Relaxed structures: Yb3Pd4

One point defect at a time was put into Yb3Pd4: Yb-on-Pd antisite (site 1 of 3); He interstitial. The perfect cell has 28 atoms. Its lattice was held, and the atoms relaxed.

Yb3Pd4 (R-3), relaxed in PBEsol:
{"group": "R-3", "cell": {"a": 12.888, "c": 5.666}, "sites": [["Pd", "3a", 0, 0, 0], ["Pd", "3b", 0, 0, 0.5], ["Pd", "18f", 0.052, 0.7844, 0.7176], ["Yb", "18f", 0.0429, 0.8314, 0.2335]]}

A neutral Yb-on-Pd antisite (site 1 of 3) in Yb3Pd4 (R-3), 28-atom cell, relaxed in PBEsol:
{"group": "R-3", "cell": {"a": 12.888, "c": 11.332}, "sites": [["Pd", "3b", 0, 0, 0.5], ["Pd", "6c", 0, 0, 0.2492], ["Pd", "18f", 0.0472, 0.7865, 0.6322], ["Pd", "18f", 0.0494, 0.7948, 0.1303], ["Yb", "3a", 0, 0, 0], ["Yb", "18f", 0.0392, 0.8281, 0.3793], ["Yb", "18f", 0.0423, 0.8151, 0.8729]]}

A neutral He interstitial in Yb3Pd4 (R-3), 28-atom cell, relaxed in PBEsol:
29
Lattice="6.444 -3.7204 3.7772 -6.444 -3.7204 3.7772 0 -7.4408 -3.7772" pbc="T T T"
Pd 0.069 -7.459 -0.99
Pd -3.149 -8.12 0.226
Pd 2.069 -9.866 0.258
Pd 0.794 -4.574 0.339
Yb -0.811 -9.771 0.55
Yb 2.555 -7.006 0.484
Yb -1.741 -5.657 0.536
Yb 4.035 -11.655 1.271
Yb -5.664 -8.828 1.269
Yb 1.62 -2.042 1.268
Pd -3.327 -10.86 1.407
Pd 4.397 -8.802 1.58
Pd -1.123 -3.008 1.569
Pd 0.165 -7.384 1.81
Pd 1.062 -11.983 2.145
Pd 3.278 -4.38 2.109
Pd -4.361 -6.201 2.154
Yb -1.62 -13.122 2.414
Yb 5.622 -6.104 2.409
Yb -3.927 -3.285 2.396
He -3.795 -9.035 2.85
Yb 1.615 -9.411 3.164
Yb -2.168 -7.836 3.241
Yb 0.806 -5.056 3.204
Pd -1.051 -10.538 3.421
Pd 3.047 -6.924 3.407
Pd -2.004 -5.062 3.426
Pd -6.347 -3.784 3.75
Pd 0.18 -7.45 4.704
